Relaxed structures: Zr4ZnGeC2

A uniaxial stress strained Zr4ZnGeC2 along [11-20]. Positive strain is tensile. Indices refer to the conventional cell of the ordered crystal (P-6m2). The atoms and the rest of the lattice relaxed, so that the only stress is the imposed one.

Zr4ZnGeC2 (P-6m2), -2.4% uniaxial strain along [11-20], relaxed in PBE (VASP):
{"group": "Amm2", "cell": {"a": 14.183, "b": 3.251, "c": 5.811}, "sites": [["C", "4c", 0.254, 0, 0.333], ["Ge", "2b", 0.5, 0, 0.9936], ["Zn", "2a", 0, 0, 0.6764], ["Zr", "4c", 0.1646, 0, 0.9999], ["Zr", "4c", 0.3446, 0, 0.6655]]}

Zr4ZnGeC2 (P-6m2), -1.2% uniaxial strain along [11-20], relaxed in PBE (VASP):
{"group": "Amm2", "cell": {"a": 14.136, "b": 3.291, "c": 5.793}, "sites": [["C", "4c", 0.254, 0, 0.3331], ["Ge", "2b", 0.5, 0, 0.9964], ["Zn", "2a", 0, 0, 0.6723], ["Zr", "4c", 0.1645, 0, 0.9999], ["Zr", "4c", 0.3445, 0, 0.666]]}

Zr4ZnGeC2 (P-6m2), +1.2% uniaxial strain along [11-20], relaxed in PBE (VASP):
{"group": "Amm2", "cell": {"a": 14.06, "b": 3.371, "c": 5.747}, "sites": [["C", "4c", 0.254, 0, 0.6664], ["Ge", "2b", 0.5, 0, 0.9964], ["Zn", "2a", 0, 0, 0.3393], ["Zr", "4c", 0.1644, 0, 0.9998], ["Zr", "4c", 0.3445, 0, 0.3327]]}

Zr4ZnGeC2 (P-6m2), +2.4% uniaxial strain along [11-20], relaxed in PBE (VASP):
{"group": "Amm2", "cell": {"a": 14.022, "b": 3.411, "c": 5.725}, "sites": [["C", "4c", 0.254, 0, 0.666], ["Ge", "2b", 0.5, 0, 0.9932], ["Zn", "2a", 0, 0, 0.3452], ["Zr", "4c", 0.1644, 0, 0.9995], ["Zr", "4c", 0.3445, 0, 0.332]]}

Zr4ZnGeC2 (P-6m2), +2.4% uniaxial strain along [11-20], other dimensions held, relaxed in PBE (VASP):
{"group": "Amm2", "cell": {"a": 14.097, "b": 3.411, "c": 5.769}, "sites": [["C", "4c", 0.2544, 0, 0.6662], ["Ge", "2b", 0.5, 0, 0.9951], ["Zn", "2a", 0, 0, 0.3418], ["Zr", "4c", 0.1653, 0, 0.9996], ["Zr", "4c", 0.3445, 0, 0.3325]]}
